Crystal record: Si4C2SnGe (Pm)

This crystal was derived from Si2CGe (Pmn21; itself made from Si by substitution) by replacing 50% of the Ge by Sn in an ordered pattern.

Our DFT code relaxed the cell in PBE, with our DFT code's soft PAW datasets, plane waves to 420 eV, Gaussian smearing of 0.1 eV. That geometry also served for the hybrid HSE06 (VASP). A copy was also relaxed with the machine-learned potential MACE-MPA-0 and r2SCAN (our DFT code).

Computing times, on virtual CPUs of a shared Intel Xeon (Granite Rapids) server
Method | k-points | One run
PBE (our DFT code) | 10×5×7 | 3.7 min on 1 CPU
r2SCAN (our DFT code) | 10×5×7 | 3.7 min on 1 CPU
HSE06 (VASP) | 6×3×4 | not given
MACE-MPA-0 | n/a | under 1 s on 1 CPU
One run is the wall time to compute the 8-atom cell from scratch, at fixed geometry with those k-points, plus any analysis of its bands, orbitals and charges, which differs between methods.

The formation energy's elemental references include diamond-cubic C.

Property | PBE | HSE06 | MACE-MPA-0 | r2SCAN
Band gap (eV) | 0.24 | 0.80 | n/a | 0.37
Formation energy (eV/atom) | 0.322 | n/a | 0.330 | 0.308
Volume per atom (Å³) | 17.02 | n/a | 16.79 | 16.70
Bulk modulus (GPa) | 105 | n/a | 98 | n/a
Harmonic-mean hole mass (m_e) | n/a | n/a | n/a | 0.25
Shear modulus (GPa) | 76 | n/a | 42 | n/a

The PBE gap is so narrow that the bands may be crossed or inverted.

At 0 K, PBE finds no imaginary vibration at the zone centre. In PBE it is unstable against its elements.

The crystal is monoclinic (Pm). Its primitive cell in POSCAR format:
Si4C2SnGe
1.0
3.6354 0 0
0 7.2853 0.0227
0 0.0159 5.141
C Si Sn Ge
2 4 1 1
Direct
0 0.891 0.7061
0.5 0.1203 0.2482
0.5 0.615 0.2698
0 0.6586 0.5386
0 0.3729 0.7675
0.5 0.3375 0.0448
0.5 0.8934 0.9592
0 0.1115 0.4658